Relaxed structures: Ba2PtAuAs2

Biaxial strain was applied to Ba2PtAuAs2 in the (11-20) plane. Positive strain is tensile. The atoms and the rest of the lattice relaxed, so that the only stress is the imposed one.

Ba2PtAuAs2 (P-6m2), -1.5% biaxial strain in the (11-20) plane, relaxed in PBE:
{"group": "Amm2", "cell": {"a": 9.373, "b": 4.51, "c": 7.609}, "sites": [["As", "2a", 0, 0, 0.3342], ["As", "2b", 0.5, 0, 0.0004], ["Au", "2a", 0, 0, 0.9977], ["Ba", "4c", 0.2589, 0, 0.6661], ["Pt", "2b", 0.5, 0, 0.3355]]}

Ba2PtAuAs2 (P-6m2), -0.75% biaxial strain in the (11-20) plane, relaxed in PBE:
{"group": "Amm2", "cell": {"a": 9.444, "b": 4.485, "c": 7.667}, "sites": [["As", "2a", 0, 0, 0.3338], ["As", "2b", 0.5, 0, 0.0002], ["Au", "2a", 0, 0, 0.9988], ["Ba", "4c", 0.2593, 0, 0.6664], ["Pt", "2b", 0.5, 0, 0.3344]]}

Ba2PtAuAs2 (P-6m2), +0.75% biaxial strain in the (11-20) plane, relaxed in PBE:
{"group": "Amm2", "cell": {"a": 9.587, "b": 4.434, "c": 7.782}, "sites": [["As", "2a", 0, 0, 0.6673], ["As", "2b", 0.5, 0, 0.0001], ["Au", "2a", 0, 0, 0.9988], ["Ba", "4c", 0.2602, 0, 0.333], ["Pt", "2b", 0.5, 0, 0.6677]]}

Ba2PtAuAs2 (P-6m2), +1.5% biaxial strain in the (11-20) plane, relaxed in PBE:
{"group": "Amm2", "cell": {"a": 9.659, "b": 4.407, "c": 7.84}, "sites": [["As", "2a", 0, 0, 0.668], ["As", "2b", 0.5, 0, 0.0002], ["Au", "2a", 0, 0, 0.9976], ["Ba", "4c", 0.2609, 0, 0.3327], ["Pt", "2b", 0.5, 0, 0.6688]]}

Ba2PtAuAs2 (P-6m2), +1.5% biaxial strain in the (11-20) plane, other dimensions held, relaxed in PBE:
{"group": "Amm2", "cell": {"a": 9.659, "b": 4.46, "c": 7.84}, "sites": [["As", "2a", 0, 0, 0.6674], ["As", "2b", 0.5, 0, 0.0002], ["Au", "2a", 0, 0, 0.9987], ["Ba", "4c", 0.2611, 0, 0.3329], ["Pt", "2b", 0.5, 0, 0.6678]]}
